Crystal record: Ga2Al2Se3S3 (Cm)

Ga2Al2Se3S3 was built from GaAlO3 (Cm; itself made from Ga2O3 by substitution) by replacing O by S, then replacing 50% of the S by Se in an ordered pattern.

We optimised the atoms and lattice with plane-wave PBEsol in GPAW, keeping the symmetry. We then ran the hybrid PBE0 (VASP) on the result. For comparison we relaxed it with the machine-learned potential PET-OMAD-S.

Computing times, on virtual CPUs of a shared server
Method | k-points | One run
PBEsol (GPAW) | 7×4×7 | 3.3 min on 2 CPUs
r2SCAN (VASP) | 7×4×7 | not given
PBE0 (VASP) | 4×2×4 | not given
PET-OMAD-S | n/a | under 1 s on 1 CPU
One run is the wall time to compute the 10-atom cell from scratch, at fixed geometry with those k-points, plus any analysis of its bands, orbitals and charges, which differs between methods.

The PBE0 k-mesh misses a band edge, which was reached by a step of 0.14 eV along the PBEsol bands. The formation energy's elemental references include the S8 molecule. In PBEsol, the valence edge lies off the points of symmetry and was only roughly located, which at times puts the hole mass 10% or more off.

Property | Method and value
Band gap (eV) | PBEsol gives 0.82, PBE0 gives 2.35
Formation energy (eV/atom) | PBEsol gives −0.730, PET-OMAD-S gives −0.729
Volume per atom (Å³) | PBEsol gives 20.36, PET-OMAD-S gives 20.33
Bulk modulus (GPa) | PET-OMAD-S gives 60
Harmonic-mean electron mass (m_e) | PBEsol gives 0.180
Harmonic-mean hole mass (m_e) | PBEsol gives 0.81

In PBEsol the gap is indirect; the valence edge is mainly Se p and S p.

At 0 K, PET-OMAD-S finds no imaginary vibration in a supercell of 20 atoms. Its PBEsol energy of mixing from GaAlS3 and GaAlSe3 in the Cm structure is +4 meV/atom.

The crystal is monoclinic (Cm). Its primitive cell in fractional coordinates:
a, b, c = 3.713, 7.201, 8.009 Å; α, β, γ = 101.92°, 103.4°, 90°
Se 0.4998 0.3007 0.9996
Se 0.8118 0.8756 0.6236
Se 0.184 0.0997 0.368
S 0.5045 0.791 0.009
S 0.1672 0.5497 0.3343
S 0.8254 0.428 0.6508
Al 0.664 0.3196 0.3279
Al 0.0886 0.7876 0.1771
Ga 0.3462 0.6653 0.6923
Ga 0.9087 0.1827 0.8174